Crystal record: Hg4ZnSe5 (R-3m)

Hg4ZnSe5 was modelled from Cd4ZnSe5 (R-3m; itself made from CdSe by substitution) by replacing Cd by Hg.

Method
The geometry is from r2SCAN (VASP, 450 eV cutoff) under symmetry constraints. Values from PBEsol (VASP) and the machine-learned potential SevenNet-l3i5 follow a separate relaxation.

Computing times, on virtual CPUs of a shared Intel Xeon server
Method | k-points | One run
r2SCAN (VASP) | 9×9×9 | 3.6 min on 12 CPUs
PBEsol (VASP) | 9×9×9 | 4.3 min on 2 CPUs
HSE06 (VASP) | 5×5×5 | 59 min on 16 CPUs
SevenNet-l3i5 | n/a | under 1 s on 1 CPU
One run is the wall time to compute the 10-atom cell from scratch, at fixed geometry with those k-points, plus any analysis of its bands, orbitals and charges, which differs between methods.

A machine-learned potential finds that this structure, once disturbed, distorts and gains at least 132 meV per atom. The density of states is a broadened average over interpolated bands, and can be 20% or more from the value at the Fermi level itself.

Structure
The crystal is trigonal (R-3m). Its primitive cell in JSON:
{"lattice_angstrom": [[3.9939, 0.0, 0.0], [-1.9969, -3.4588, 0.0], [0.0, 2.3059, -16.4713]], "species": ["Zn", "Se", "Se", "Se", "Se", "Se", "Hg", "Hg", "Hg", "Hg"], "fractional": [[0.0, 0.0, 0.0], [0.6952, 0.3905, 0.0857], [0.0982, 0.1964, 0.2946], [0.5, 0.0, 0.5], [0.9018, 0.8036, 0.7054], [0.3048, 0.6095, 0.9143], [0.3975, 0.795, 0.1925], [0.7991, 0.5982, 0.3973], [0.2009, 0.4018, 0.6027], [0.6025, 0.205, 0.8075]]}

Properties
Method | Formation energy (eV/atom) | Volume per atom (Å³) | Density of states at E_F (states/eV per atom)
r2SCAN | −0.170 | 22.75 | 0.42
PBEsol | −0.155 | 21.99 | 0.41
SevenNet-l3i5 | −0.110 | 23.51 | n/a

It has no band gap in r2SCAN, and the states at the Fermi level are mainly Se p.

Stability
At 0 K, SevenNet-l3i5 finds it unstable, with imaginary vibration at the zone centre (down to 70i cm⁻¹).